Relaxed structures: Ga2AlPSb2

One point defect at a time was put into Ga2AlPSb2: Al vacancy; Al-on-Sb antisite (next to 1 Al and 3 Ga); Sb vacancy (next to 3 Al and 1 Ga). The perfect cell has 24 atoms. Its lattice was held, and the atoms relaxed.

Ga2AlPSb2 (P3m1), relaxed in r2SCAN (VASP):
{"group": "P3m1", "cell": {"a": 4.193, "c": 10.31}, "sites": [["Al", "1c", "2/3", "1/3", 0.3323], ["Ga", "1a", 0, 0, 0.9801], ["Ga", "1b", "1/3", "2/3", 0.6851], ["P", "1a", 0, 0, 0.7514], ["Sb", "1b", "1/3", "2/3", 0.4273], ["Sb", "1c", "2/3", "1/3", 0.0738]]}

A neutral Al vacancy in Ga2AlPSb2 (P3m1), 24-atom cell, relaxed in r2SCAN (VASP):
{"group": "P3m1", "cell": {"a": 8.386, "c": 10.31}, "sites": [["Al", "3d", 0.5025, 0.0051, 0.6652], ["Ga", "1b", "1/3", "2/3", 0.313], ["Ga", "1c", "2/3", "1/3", 0.0229], ["Ga", "3d", 0.1594, 0.3188, 0.0194], ["Ga", "3d", 0.3321, 0.166, 0.3203], ["P", "1c", "2/3", "1/3", 0.2522], ["P", "3d", 0.1659, 0.3318, 0.2484], ["Sb", "1a", 0, 0, 0.8971], ["Sb", "1b", "1/3", "2/3", 0.573], ["Sb", "3d", 0.0026, 0.5013, 0.9257], ["Sb", "3d", 0.3004, 0.1502, 0.5789]]}

A neutral Al vacancy in Ga2AlPSb2 (P3m1), 24-atom cell, relaxed in PBEsol (VASP):
{"group": "P3m1", "cell": {"a": 8.357, "c": 10.288}, "sites": [["Al", "3d", 0.3226, 0.1613, 0.6622], ["Ga", "1a", 0, 0, 0.0255], ["Ga", "1c", "2/3", "1/3", 0.3123], ["Ga", "3d", 0.0165, 0.5082, 0.0188], ["Ga", "3d", 0.1679, 0.3357, 0.3226], ["P", "1a", 0, 0, 0.2561], ["P", "3d", 0.0023, 0.5012, 0.2484], ["Sb", "1b", "1/3", "2/3", 0.8898], ["Sb", "1c", "2/3", "1/3", 0.573], ["Sb", "3d", 0.1912, 0.3824, 0.5821], ["Sb", "3d", 0.3356, 0.1678, 0.9243]]}

A neutral Al-on-Sb antisite (next to 1 Al and 3 Ga) in Ga2AlPSb2 (P3m1), 24-atom cell, relaxed in r2SCAN (VASP):
{"group": "P3m1", "cell": {"a": 8.386, "c": 10.31}, "sites": [["Al", "1a", 0, 0, 0.6704], ["Al", "1a", 0, 0, 0.9152], ["Al", "3d", 0.5007, 0.0014, 0.6668], ["Ga", "1b", "1/3", "2/3", 0.3169], ["Ga", "1c", "2/3", "1/3", 0.017], ["Ga", "3d", 0.159, 0.318, 0.0235], ["Ga", "3d", 0.3356, 0.1678, 0.3153], ["P", "1c", "2/3", "1/3", 0.2455], ["P", "3d", 0.167, 0.3339, 0.2506], ["Sb", "1b", "1/3", "2/3", 0.5742], ["Sb", "3d", 0.003, 0.5015, 0.9258], ["Sb", "3d", 0.3321, 0.166, 0.5716]]}

A neutral Al-on-Sb antisite (next to 1 Al and 3 Ga) in Ga2AlPSb2 (P3m1), 24-atom cell, relaxed in PBEsol (VASP):
{"group": "P3m1", "cell": {"a": 8.357, "c": 10.288}, "sites": [["Al", "1a", 0, 0, 0.6703], ["Al", "1a", 0, 0, 0.9156], ["Al", "3d", 0.5007, 0.0015, 0.6676], ["Ga", "1b", "1/3", "2/3", 0.3164], ["Ga", "1c", "2/3", "1/3", 0.0169], ["Ga", "3d", 0.1583, 0.3166, 0.0238], ["Ga", "3d", 0.3356, 0.1678, 0.3142], ["P", "1c", "2/3", "1/3", 0.2455], ["P", "3d", 0.167, 0.3339, 0.2511], ["Sb", "1b", "1/3", "2/3", 0.5734], ["Sb", "3d", 0.0041, 0.502, 0.9267], ["Sb", "3d", 0.3321, 0.166, 0.5705]]}

A neutral Sb vacancy (next to 3 Al and 1 Ga) in Ga2AlPSb2 (P3m1), 24-atom cell, relaxed in r2SCAN (VASP):
{"group": "P3m1", "cell": {"a": 8.386, "c": 10.31}, "sites": [["Al", "1c", "2/3", "1/3", 0.6646], ["Al", "3d", 0.1393, 0.2787, 0.6606], ["Ga", "1a", 0, 0, 0.2829], ["Ga", "1b", "1/3", "2/3", 0.013], ["Ga", "3d", 0.0065, 0.5033, 0.3245], ["Ga", "3d", 0.3311, 0.1655, 0.0217], ["P", "1b", "1/3", "2/3", 0.2461], ["P", "3d", 0.3344, 0.1672, 0.2538], ["Sb", "1c", "2/3", "1/3", 0.9286], ["Sb", "3d", 0.0087, 0.5044, 0.5825], ["Sb", "3d", 0.1649, 0.3298, 0.9213]]}

A neutral Sb vacancy (next to 3 Al and 1 Ga) in Ga2AlPSb2 (P3m1), 24-atom cell, relaxed in PBEsol (VASP):
{"group": "P3m1", "cell": {"a": 8.357, "c": 10.288}, "sites": [["Al", "1c", "2/3", "1/3", 0.663], ["Al", "3d", 0.1347, 0.2695, 0.6589], ["Ga", "1a", 0, 0, 0.2831], ["Ga", "1b", "1/3", "2/3", 0.0116], ["Ga", "3d", 0.0071, 0.5036, 0.3252], ["Ga", "3d", 0.3308, 0.1654, 0.023], ["P", "1b", "1/3", "2/3", 0.245], ["P", "3d", 0.335, 0.1675, 0.2551], ["Sb", "1c", "2/3", "1/3", 0.928], ["Sb", "3d", 0.012, 0.506, 0.5838], ["Sb", "3d", 0.1644, 0.3288, 0.9199]]}
